Relaxed structures: Fe2P2O7

A uniaxial stress strained Fe2P2O7 along [010]. Positive strain is tensile. Indices refer to the conventional cell of the ordered crystal (C2/m). The atoms and the rest of the lattice relaxed, so that the only stress is the imposed one.

Fe2P2O7 (C2/m), spin-polarized, relaxed in HSE06 (VASP):
{"group": "C2/m", "cell": {"a": 6.517, "b": 7.983, "c": 4.732, "beta": 100.87}, "sites": [["Fe", "4h", 0, 0.3415, 0.5], ["O", "2a", 0, 0, 0], ["O", "4i", 0.1311, 0.5, 0.8187], ["O", "8j", 0.2263, 0.1563, 0.7202], ["P", "4i", 0.2137, 0, 0.898]]}

Fe2P2O7 (C2/m), spin-polarized, relaxed in LDA (SIESTA):
{"group": "C2/m", "cell": {"a": 6.416, "b": 7.793, "c": 4.685, "beta": 100.53}, "sites": [["Fe", "4h", 0, 0.3343, 0.5], ["O", "2a", 0, 0, 0], ["O", "4i", 0.1244, 0.5, 0.8087], ["O", "8j", 0.2338, 0.1622, 0.7199], ["P", "4i", 0.221, 0, 0.9003]]}

Fe2P2O7 (C2/m), -0.5% uniaxial strain along [010], spin-polarized, relaxed in HSE06 (VASP):
{"group": "C2/m", "cell": {"a": 6.518, "b": 7.942, "c": 4.742, "beta": 100.84}, "sites": [["Fe", "4h", 0, 0.3414, 0.5], ["O", "2a", 0, 0, 0], ["O", "4i", 0.131, 0.5, 0.8189], ["O", "8j", 0.2265, 0.1569, 0.7208], ["P", "4i", 0.2139, 0, 0.8986]]}

Fe2P2O7 (C2/m), -0.5% uniaxial strain along [010], spin-polarized, relaxed in PBEsol (VASP):
{"group": "C2/m", "cell": {"a": 6.489, "b": 7.927, "c": 4.725, "beta": 100.75}, "sites": [["Fe", "4h", 0, 0.3366, 0.5], ["O", "2a", 0, 0, 0], ["O", "4i", 0.127, 0.5, 0.8129], ["O", "8j", 0.2298, 0.1593, 0.7197], ["P", "4i", 0.2173, 0, 0.8993]]}

Fe2P2O7 (C2/m), -0.5% uniaxial strain along [010], spin-polarized, relaxed in r2SCAN (VASP):
{"group": "C2/m", "cell": {"a": 6.512, "b": 8.002, "c": 4.693, "beta": 101.19}, "sites": [["Fe", "4h", 0, 0.3333, 0.5], ["O", "2a", 0, 0, 0], ["O", "4i", 0.1288, 0.5, 0.8121], ["O", "8j", 0.2276, 0.1565, 0.7213], ["P", "4i", 0.2155, 0, 0.9008]]}

Fe2P2O7 (C2/m), -0.5% uniaxial strain along [010], spin-polarized, relaxed in LDA (SIESTA):
{"group": "C2/m", "cell": {"a": 6.417, "b": 7.755, "c": 4.696, "beta": 100.46}, "sites": [["Fe", "4h", 0, 0.3345, 0.5], ["O", "2a", 0, 0, 0], ["O", "4i", 0.1244, 0.5, 0.8092], ["O", "8j", 0.2342, 0.1628, 0.7204], ["P", "4i", 0.2211, 0, 0.9008]]}

Fe2P2O7 (C2/m), +0.5% uniaxial strain along [010], spin-polarized, relaxed in HSE06 (VASP):
{"group": "C2/m", "cell": {"a": 6.518, "b": 8.022, "c": 4.722, "beta": 100.9}, "sites": [["Fe", "4h", 0, 0.3417, 0.5], ["O", "2a", 0, 0, 0], ["O", "4i", 0.1312, 0.5, 0.8183], ["O", "8j", 0.2261, 0.1557, 0.7199], ["P", "4i", 0.2135, 0, 0.8976]]}

Fe2P2O7 (C2/m), +0.5% uniaxial strain along [010], spin-polarized, relaxed in PBEsol (VASP):
{"group": "C2/m", "cell": {"a": 6.487, "b": 8.007, "c": 4.703, "beta": 100.85}, "sites": [["Fe", "4h", 0, 0.3362, 0.5], ["O", "2a", 0, 0, 0], ["O", "4i", 0.127, 0.5, 0.8119], ["O", "8j", 0.2293, 0.1581, 0.7188], ["P", "4i", 0.2171, 0, 0.8985]]}

Fe2P2O7 (C2/m), +0.5% uniaxial strain along [010], spin-polarized, relaxed in r2SCAN (VASP):
{"group": "C2/m", "cell": {"a": 6.511, "b": 8.083, "c": 4.668, "beta": 101.35}, "sites": [["Fe", "4h", 0, 0.332, 0.5], ["O", "2a", 0, 0, 0], ["O", "4i", 0.1283, 0.5, 0.8105], ["O", "8j", 0.2271, 0.1553, 0.7205], ["P", "4i", 0.2154, 0, 0.9003]]}

Fe2P2O7 (C2/m), +0.5% uniaxial strain along [010], spin-polarized, relaxed in LDA (SIESTA):
{"group": "C2/m", "cell": {"a": 6.416, "b": 7.833, "c": 4.673, "beta": 100.63}, "sites": [["Fe", "4h", 0, 0.3338, 0.5], ["O", "2a", 0, 0, 0], ["O", "4i", 0.1242, 0.5, 0.8081], ["O", "8j", 0.2334, 0.1616, 0.7193], ["P", "4i", 0.2208, 0, 0.8999]]}

Fe2P2O7 (C2/m), +1% uniaxial strain along [010], spin-polarized, relaxed in HSE06 (VASP):
{"group": "C2/m", "cell": {"a": 6.517, "b": 8.062, "c": 4.711, "beta": 100.92}, "sites": [["Fe", "4h", 0, 0.3417, 0.5], ["O", "2a", 0, 0, 0], ["O", "4i", 0.1312, 0.5, 0.8179], ["O", "8j", 0.2259, 0.1551, 0.7194], ["P", "4i", 0.2134, 0, 0.8972]]}

Fe2P2O7 (C2/m), +1% uniaxial strain along [010], spin-polarized, relaxed in PBEsol (VASP):
{"group": "C2/m", "cell": {"a": 6.486, "b": 8.046, "c": 4.691, "beta": 100.91}, "sites": [["Fe", "4h", 0, 0.336, 0.5], ["O", "2a", 0, 0, 0], ["O", "4i", 0.1269, 0.5, 0.8115], ["O", "8j", 0.229, 0.1575, 0.7182], ["P", "4i", 0.217, 0, 0.8981]]}

Fe2P2O7 (C2/m), +1% uniaxial strain along [010], spin-polarized, relaxed in r2SCAN (VASP):
{"group": "C2/m", "cell": {"a": 6.511, "b": 8.123, "c": 4.654, "beta": 101.44}, "sites": [["Fe", "4h", 0, 0.3312, 0.5], ["O", "2a", 0, 0, 0], ["O", "4i", 0.1281, 0.5, 0.8096], ["O", "8j", 0.2269, 0.1547, 0.7202], ["P", "4i", 0.2153, 0, 0.9002]]}

Fe2P2O7 (C2/m), +1% uniaxial strain along [010], spin-polarized, relaxed in LDA (SIESTA):
{"group": "C2/m", "cell": {"a": 6.415, "b": 7.872, "c": 4.661, "beta": 100.72}, "sites": [["Fe", "4h", 0, 0.3333, 0.5], ["O", "2a", 0, 0, 0], ["O", "4i", 0.124, 0.5, 0.8075], ["O", "8j", 0.233, 0.161, 0.7188], ["P", "4i", 0.2207, 0, 0.8996]]}

Fe2P2O7 (C2/m), +1% uniaxial strain along [010], other dimensions held, spin-polarized, relaxed in HSE06 (VASP):
{"group": "C2/m", "cell": {"a": 6.519, "b": 8.062, "c": 4.731, "beta": 100.87}, "sites": [["Fe", "4h", 0, 0.3422, 0.5], ["O", "2a", 0, 0, 0], ["O", "4i", 0.1314, 0.5, 0.8183], ["O", "8j", 0.2262, 0.155, 0.7201], ["P", "4i", 0.2136, 0, 0.8976]]}

Fe2P2O7 (C2/m), +1% uniaxial strain along [010], other dimensions held, spin-polarized, relaxed in PBEsol (VASP):
{"group": "C2/m", "cell": {"a": 6.488, "b": 8.046, "c": 4.714, "beta": 100.78}, "sites": [["Fe", "4h", 0, 0.3369, 0.5], ["O", "2a", 0, 0, 0], ["O", "4i", 0.1272, 0.5, 0.8121], ["O", "8j", 0.2294, 0.1574, 0.7189], ["P", "4i", 0.2172, 0, 0.8984]]}

Fe2P2O7 (C2/m), +1% uniaxial strain along [010], other dimensions held, spin-polarized, relaxed in r2SCAN (VASP):
{"group": "C2/m", "cell": {"a": 6.512, "b": 8.123, "c": 4.681, "beta": 101.28}, "sites": [["Fe", "4h", 0, 0.3325, 0.5], ["O", "2a", 0, 0, 0], ["O", "4i", 0.1287, 0.5, 0.8106], ["O", "8j", 0.2272, 0.1547, 0.7208], ["P", "4i", 0.2155, 0, 0.9004]]}

Fe2P2O7 (C2/m), +1% uniaxial strain along [010], other dimensions held, spin-polarized, relaxed in LDA (SIESTA):
{"group": "C2/m", "cell": {"a": 6.416, "b": 7.872, "c": 4.685, "beta": 100.53}, "sites": [["Fe", "4h", 0, 0.3345, 0.5], ["O", "2a", 0, 0, 0], ["O", "4i", 0.1245, 0.5, 0.8085], ["O", "8j", 0.2335, 0.1609, 0.7194], ["P", "4i", 0.2209, 0, 0.8998]]}
